Relaxed structures: KAuS2

In KAuS2, every K atom was replaced by Na or Rb. Each began in the structure of KAuS2, and the atoms and the lattice relaxed within its symmetry.

KAuS2 (Pmmm), relaxed in PBEsol (VASP):
{"group": "Pmmm", "cell": {"a": 3.516, "b": 4.486, "c": 6.534}, "sites": [["Au", "1g", 0, 0.5, 0.5], ["K", "1a", 0, 0, 0], ["S", "2t", 0.5, 0.5, 0.2617]]}

KAuS2 (Pmmm), relaxed in TPSS (VASP):
{"group": "Pmmm", "cell": {"a": 3.553, "b": 4.639, "c": 6.68}, "sites": [["Au", "1g", 0, 0.5, 0.5], ["K", "1a", 0, 0, 0], ["S", "2t", 0.5, 0.5, 0.2636]]}

KAuS2 (Pmmm), relaxed in LDA (SIESTA):
{"group": "Pmmm", "cell": {"a": 3.485, "b": 4.318, "c": 6.412}, "sites": [["Au", "1g", 0, 0.5, 0.5], ["K", "1a", 0, 0, 0], ["S", "2t", 0.5, 0.5, 0.254]]}

NaAuS2 (Pmmm), unstable to distortion according to a learned potential, relaxed in PBEsol (VASP):
{"group": "Pmmm", "cell": {"a": 3.436, "b": 4.067, "c": 6.413}, "sites": [["Au", "1g", 0, 0.5, 0.5], ["Na", "1a", 0, 0, 0], ["S", "2t", 0.5, 0.5, 0.251]]}

NaAuS2 (Pmmm), unstable to distortion according to a learned potential, relaxed in TPSS (VASP):
{"group": "Pmmm", "cell": {"a": 3.462, "b": 4.182, "c": 6.531}, "sites": [["Au", "1g", 0, 0.5, 0.5], ["Na", "1a", 0, 0, 0], ["S", "2t", 0.5, 0.5, 0.2518]]}

NaAuS2 (Pmmm), unstable to distortion according to a learned potential, relaxed in LDA (SIESTA):
{"group": "Pmmm", "cell": {"a": 3.408, "b": 3.902, "c": 6.341}, "sites": [["Au", "1g", 0, 0.5, 0.5], ["Na", "1a", 0, 0, 0], ["S", "2t", 0.5, 0.5, 0.2442]]}

RbAuS2 (Pmmm), relaxed in PBEsol (VASP):
{"group": "Pmmm", "cell": {"a": 3.544, "b": 4.708, "c": 6.606}, "sites": [["Au", "1g", 0, 0.5, 0.5], ["Rb", "1a", 0, 0, 0], ["S", "2t", 0.5, 0.5, 0.2662]]}

RbAuS2 (Pmmm), relaxed in TPSS (VASP):
{"group": "Pmmm", "cell": {"a": 3.586, "b": 4.864, "c": 6.763}, "sites": [["Au", "1g", 0, 0.5, 0.5], ["Rb", "1a", 0, 0, 0], ["S", "2t", 0.5, 0.5, 0.2685]]}

RbAuS2 (Pmmm), relaxed in LDA (SIESTA):
{"group": "Pmmm", "cell": {"a": 3.517, "b": 4.531, "c": 6.486}, "sites": [["Au", "1g", 0, 0.5, 0.5], ["Rb", "1a", 0, 0, 0], ["S", "2t", 0.5, 0.5, 0.2591]]}

RbAuS2 (Pmmm), held on the lattice of KAuS2, relaxed in r2SCAN (VASP):
{"group": "Pmmm", "cell": {"a": 3.523, "b": 4.455, "c": 6.678}, "sites": [["Au", "1g", 0, 0.5, 0.5], ["Rb", "1a", 0, 0, 0], ["S", "2t", 0.5, 0.5, 0.2673]]}

RbAuS2 (Pmmm), held on the lattice of KAuS2, relaxed in PBEsol (VASP):
{"group": "Pmmm", "cell": {"a": 3.516, "b": 4.486, "c": 6.534}, "sites": [["Au", "1g", 0, 0.5, 0.5], ["Rb", "1a", 0, 0, 0], ["S", "2t", 0.5, 0.5, 0.2639]]}

RbAuS2 (Pmmm), held on the lattice of KAuS2, relaxed in TPSS (VASP):
{"group": "Pmmm", "cell": {"a": 3.553, "b": 4.638, "c": 6.68}, "sites": [["Au", "1g", 0, 0.5, 0.5], ["Rb", "1a", 0, 0, 0], ["S", "2t", 0.5, 0.5, 0.2656]]}

RbAuS2 (Pmmm), held on the lattice of KAuS2, relaxed in LDA (SIESTA):
{"group": "Pmmm", "cell": {"a": 3.485, "b": 4.318, "c": 6.413}, "sites": [["Au", "1g", 0, 0.5, 0.5], ["Rb", "1a", 0, 0, 0], ["S", "2t", 0.5, 0.5, 0.2571]]}
